Relaxed structures: La3Pt3As4

In La3Pt3As4, every Pt atom was replaced by Pd or Au. Each began in the structure of La3Pt3As4, and the atoms and the lattice relaxed within its symmetry.

La3Pd3As4 (I-43d), relaxed in PBEsol:
{"group": "I-43d", "cell": {"a": 9.515}, "sites": [["As", "16c", 0.0815, 0.0815, 0.0815], ["La", "12a", 0, 0.25, 0.375], ["Pd", "12b", 0, 0.25, 0.875]]}

La3Au3As4 (I-43d), relaxed in PBEsol:
{"group": "I-43d", "cell": {"a": 9.712}, "sites": [["As", "16c", 0.0848, 0.0848, 0.0848], ["Au", "12b", 0, 0.25, 0.875], ["La", "12a", 0, 0.25, 0.375]]}
